Computed properties of Ni3AuInBi (P-6m2)

Ni3AuInBi was built from Ni3CuInBi (P-6m2; itself made from Ni2In by substitution) by replacing Cu by Au.

Our DFT code relaxed the cell in r2SCAN, with our DFT code's soft PAW datasets, plane waves to 500 eV, Gaussian smearing of 0.1 eV. A copy was also relaxed with the hybrid HSE06 (our DFT code), PBEsol (our DFT code) and the hybrid HISS+SOC (our DFT code).

Computing times, on virtual CPUs of a shared AMD EPYC server
Method | k-points | One run
r2SCAN (our DFT code) | 9×9×7 | 62 s on 1 CPU
r2SCAN (GPAW) | 9×9×7 | not given
PBEsol (our DFT code) | 9×9×7 | 38 s on 1 CPU
OFR2 (VASP) | 9×9×7 | not given
r2SCAN (our DFT code, second run) | 9×9×7 | 38 s on 1 CPU
HSE06 (our DFT code) | 7×7×6 | 70 s on 4 CPUs
HISS+SOC (our DFT code) | 7×7×6 | 2.2 min on 16 CPUs
One run is the wall time to compute the 6-atom cell from scratch, at fixed geometry with those k-points, plus any analysis of its bands, orbitals and charges, which differs between methods.

A machine-learned potential finds that this structure, once disturbed, distorts and gains at least 175 meV per atom. The properties listed below are for a state with no moment on Ni. HSE06 tends to make a metal's bands too wide and its moments too large, so a GGA is often nearer to measurement. HISS+SOC tends to make a metal's bands too wide and its moments too large, so a GGA is often nearer to measurement. HISS is a doubly range-separated hybrid on PBE, with exact exchange only at middle range. The density of states is a broadened average over interpolated bands, and can be 20% or more from the value at the Fermi level itself.

{"space_group": "P-6m2 (No. 187)", "abc_angstrom": [4.58, 4.58, 5.458], "angles": [90, 90, 120], "sites": [["Ni", "2g", 0, 0, 0.2246], ["Ni", "1c", 0.3333, 0.6667, 0], ["Au", "1f", 0.6667, 0.3333, 0.5], ["In", "1e", 0.6667, 0.3333, 0], ["Bi", "1d", 0.3333, 0.6667, 0.5]]}

Method | Formation energy (eV/atom) | Volume per atom (Å³) | Density of states at E_F (states/eV per atom) | Highest phonon at Γ (cm⁻¹)
r2SCAN | 0.311 | 16.52 | 0.54 | n/a
HSE06 | 0.224 | 16.38 | 0.32 | 185
PBEsol | 0.250 | 16.19 | 0.55 | 192
HISS+SOC | n/a | 16.08 | 0.31 | n/a

It has no band gap in r2SCAN, and the states at the Fermi level are mainly Ni d. It has none in HSE06 or HISS+SOC either.

At 0 K, PBEsol finds it unstable, with imaginary vibration at the zone centre (down to 51i cm⁻¹). In r2SCAN it is unstable against its elements.